Computed properties of HfGaAl (Pmma)

This crystal was built from ScGaAl (Pmma) by replacing Sc by Hf.

Structure relaxed by r2SCAN in our DFT code. Relaxed separately: PBEsol (our DFT code) and the machine-learned potential PET-MAD-S 1.6.

Computing times, on virtual CPUs of a shared AMD EPYC server
Method | k-points | One run
r2SCAN (our DFT code) | 8×11×5 | 65 s on 1 CPU
r2SCAN (VASP) | 8×11×5 | not given
PBEsol (our DFT code) | 8×11×5 | 46 s on 1 CPU
v2-sregTM (VASP) | 8×11×5 | not given
r2SCAN+SOC (our DFT code) | 8×11×5 | 66 s on 2 CPUs
HISS (our DFT code) | 7×9×4 | 54 s on 4 CPUs
HSE06 (our DFT code) | 7×9×4 | 48 s on 4 CPUs
PET-MAD-S 1.6 | n/a | under 1 s on 1 CPU
One run is the wall time to compute the 6-atom cell from scratch, at fixed geometry with those k-points, plus any analysis of its bands, orbitals and charges, which differs between methods.

A machine-learned potential finds that this structure, once disturbed, distorts and gains at least 87 meV per atom. The density of states is a broadened average over interpolated bands, and can be 20% or more from the value at the Fermi level itself.

{"space_group": "Pmma (No. 51)", "abc_angstrom": [4.375, 3.137, 7.515], "angles": [90, 90, 90], "sites": [["Al", "2f", 0.25, 0.5, 0.4154], ["Hf", "2e", 0.25, 0, 0.7485], ["Ga", "2f", 0.25, 0.5, 0.0829]]}

Property | r2SCAN | PBEsol | PET-MAD-S 1.6
Formation energy (eV/atom) | −0.369 | −0.356 | −0.414
Volume per atom (Å³) | 17.19 | 16.99 | 17.18
Bulk modulus (GPa) | n/a | 118 | 108
Density of states at E_F (states/eV per atom) | 0.39 | 0.45 | n/a
Highest phonon at Γ (cm⁻¹) | n/a | 426 | 408

It has no band gap in r2SCAN, and the states at the Fermi level are mainly Hf d. It has none in HISS or HSE06 either.

At 0 K, PBEsol finds no imaginary vibration at the zone centre, though PET-MAD-S 1.6 finds it unstable, with imaginary vibration in a supercell of 48 atoms (down to 76i cm⁻¹).